Relaxed structures: HgZn5S6

In HgZn5S6, every S atom was replaced by Se or Te. Each began in the structure of HgZn5S6, and the atoms and the lattice relaxed within its symmetry.

HgZn5S6 (P3m1), relaxed in r2SCAN (our DFT code):
{"group": "P3m1", "cell": {"a": 3.856, "c": 19.136}, "sites": [["Hg", "1b", "1/3", "2/3", 0.8389], ["S", "1a", 0, 0, 0.1319], ["S", "1a", 0, 0, 0.6169], ["S", "1b", "1/3", "2/3", 0.2935], ["S", "1b", "1/3", "2/3", 0.9702], ["S", "1c", "2/3", "1/3", 0.4549], ["S", "1c", "2/3", "1/3", 0.7775], ["Zn", "1a", 0, 0, 0.0099], ["Zn", "1a", 0, 0, 0.495], ["Zn", "1b", "1/3", "2/3", 0.1718], ["Zn", "1c", "2/3", "1/3", 0.3332], ["Zn", "1c", "2/3", "1/3", 0.6564]]}

HgZn5S6 (P3m1), relaxed in WC (GPAW):
{"group": "P3m1", "cell": {"a": 3.833, "c": 19.021}, "sites": [["Hg", "1b", "1/3", "2/3", 0.839], ["S", "1a", 0, 0, 0.1322], ["S", "1a", 0, 0, 0.6168], ["S", "1b", "1/3", "2/3", 0.2936], ["S", "1b", "1/3", "2/3", 0.9705], ["S", "1c", "2/3", "1/3", 0.4549], ["S", "1c", "2/3", "1/3", 0.7772], ["Zn", "1a", 0, 0, 0.0101], ["Zn", "1a", 0, 0, 0.4948], ["Zn", "1b", "1/3", "2/3", 0.1719], ["Zn", "1c", "2/3", "1/3", 0.3331], ["Zn", "1c", "2/3", "1/3", 0.6561]]}

HgZn5Se6 (P3m1), relaxed in r2SCAN (our DFT code):
{"group": "P3m1", "cell": {"a": 4.053, "c": 20.062}, "sites": [["Hg", "1b", "1/3", "2/3", 0.8381], ["Se", "1a", 0, 0, 0.1314], ["Se", "1a", 0, 0, 0.6178], ["Se", "1b", "1/3", "2/3", 0.2934], ["Se", "1b", "1/3", "2/3", 0.9692], ["Se", "1c", "2/3", "1/3", 0.4552], ["Se", "1c", "2/3", "1/3", 0.7789], ["Zn", "1a", 0, 0, 0.0088], ["Zn", "1a", 0, 0, 0.4953], ["Zn", "1b", "1/3", "2/3", 0.1713], ["Zn", "1c", "2/3", "1/3", 0.3331], ["Zn", "1c", "2/3", "1/3", 0.6573]]}

HgZn5Se6 (P3m1), relaxed in PBEsol (our DFT code):
{"group": "P3m1", "cell": {"a": 4.03, "c": 19.923}, "sites": [["Hg", "1b", "1/3", "2/3", 0.8379], ["Se", "1a", 0, 0, 0.1313], ["Se", "1a", 0, 0, 0.6181], ["Se", "1b", "1/3", "2/3", 0.2934], ["Se", "1b", "1/3", "2/3", 0.9689], ["Se", "1c", "2/3", "1/3", 0.4554], ["Se", "1c", "2/3", "1/3", 0.7793], ["Zn", "1a", 0, 0, 0.0085], ["Zn", "1a", 0, 0, 0.4954], ["Zn", "1b", "1/3", "2/3", 0.1711], ["Zn", "1c", "2/3", "1/3", 0.3331], ["Zn", "1c", "2/3", "1/3", 0.6575]]}

HgZn5Te6 (P3m1), relaxed in r2SCAN (our DFT code):
{"group": "P3m1", "cell": {"a": 4.369, "c": 21.543}, "sites": [["Hg", "1b", "1/3", "2/3", 0.8367], ["Te", "1a", 0, 0, 0.1301], ["Te", "1a", 0, 0, 0.6196], ["Te", "1b", "1/3", "2/3", 0.2932], ["Te", "1b", "1/3", "2/3", 0.9668], ["Te", "1c", "2/3", "1/3", 0.4559], ["Te", "1c", "2/3", "1/3", 0.7818], ["Zn", "1a", 0, 0, 0.0066], ["Zn", "1a", 0, 0, 0.4962], ["Zn", "1b", "1/3", "2/3", 0.1704], ["Zn", "1c", "2/3", "1/3", 0.3331], ["Zn", "1c", "2/3", "1/3", 0.6595]]}

HgZn5Te6 (P3m1), relaxed in PBEsol (our DFT code):
{"group": "P3m1", "cell": {"a": 4.335, "c": 21.35}, "sites": [["Hg", "1b", "1/3", "2/3", 0.8367], ["Te", "1a", 0, 0, 0.1301], ["Te", "1a", 0, 0, 0.6197], ["Te", "1b", "1/3", "2/3", 0.2932], ["Te", "1b", "1/3", "2/3", 0.9667], ["Te", "1c", "2/3", "1/3", 0.456], ["Te", "1c", "2/3", "1/3", 0.782], ["Zn", "1a", 0, 0, 0.0065], ["Zn", "1a", 0, 0, 0.4962], ["Zn", "1b", "1/3", "2/3", 0.1703], ["Zn", "1c", "2/3", "1/3", 0.3331], ["Zn", "1c", "2/3", "1/3", 0.6595]]}

HgZn5Te6 (P3m1), relaxed in WC (GPAW):
{"group": "P3m1", "cell": {"a": 4.329, "c": 21.337}, "sites": [["Hg", "1b", "1/3", "2/3", 0.8369], ["Te", "1a", 0, 0, 0.1304], ["Te", "1a", 0, 0, 0.6195], ["Te", "1b", "1/3", "2/3", 0.2932], ["Te", "1b", "1/3", "2/3", 0.967], ["Te", "1c", "2/3", "1/3", 0.4559], ["Te", "1c", "2/3", "1/3", 0.7815], ["Zn", "1a", 0, 0, 0.0068], ["Zn", "1a", 0, 0, 0.496], ["Zn", "1b", "1/3", "2/3", 0.1705], ["Zn", "1c", "2/3", "1/3", 0.3331], ["Zn", "1c", "2/3", "1/3", 0.6592]]}

HgZn5Se6 (P3m1), held on the lattice of HgZn5S6, relaxed in r2SCAN (our DFT code):
{"group": "P3m1", "cell": {"a": 3.856, "c": 19.136}, "sites": [["Hg", "1b", "1/3", "2/3", 0.8404], ["Se", "1a", 0, 0, 0.1322], ["Se", "1a", 0, 0, 0.6168], ["Se", "1b", "1/3", "2/3", 0.2937], ["Se", "1b", "1/3", "2/3", 0.9707], ["Se", "1c", "2/3", "1/3", 0.4548], ["Se", "1c", "2/3", "1/3", 0.7771], ["Zn", "1a", 0, 0, 0.0096], ["Zn", "1a", 0, 0, 0.4944], ["Zn", "1b", "1/3", "2/3", 0.1716], ["Zn", "1c", "2/3", "1/3", 0.3327], ["Zn", "1c", "2/3", "1/3", 0.6558]]}

HgZn5Se6 (P3m1), held on the lattice of HgZn5S6, relaxed in PBEsol (our DFT code):
{"group": "P3m1", "cell": {"a": 3.833, "c": 18.994}, "sites": [["Hg", "1b", "1/3", "2/3", 0.8404], ["Se", "1a", 0, 0, 0.1322], ["Se", "1a", 0, 0, 0.617], ["Se", "1b", "1/3", "2/3", 0.2937], ["Se", "1b", "1/3", "2/3", 0.9706], ["Se", "1c", "2/3", "1/3", 0.4549], ["Se", "1c", "2/3", "1/3", 0.7773], ["Zn", "1a", 0, 0, 0.0095], ["Zn", "1a", 0, 0, 0.4943], ["Zn", "1b", "1/3", "2/3", 0.1715], ["Zn", "1c", "2/3", "1/3", 0.3326], ["Zn", "1c", "2/3", "1/3", 0.6558]]}
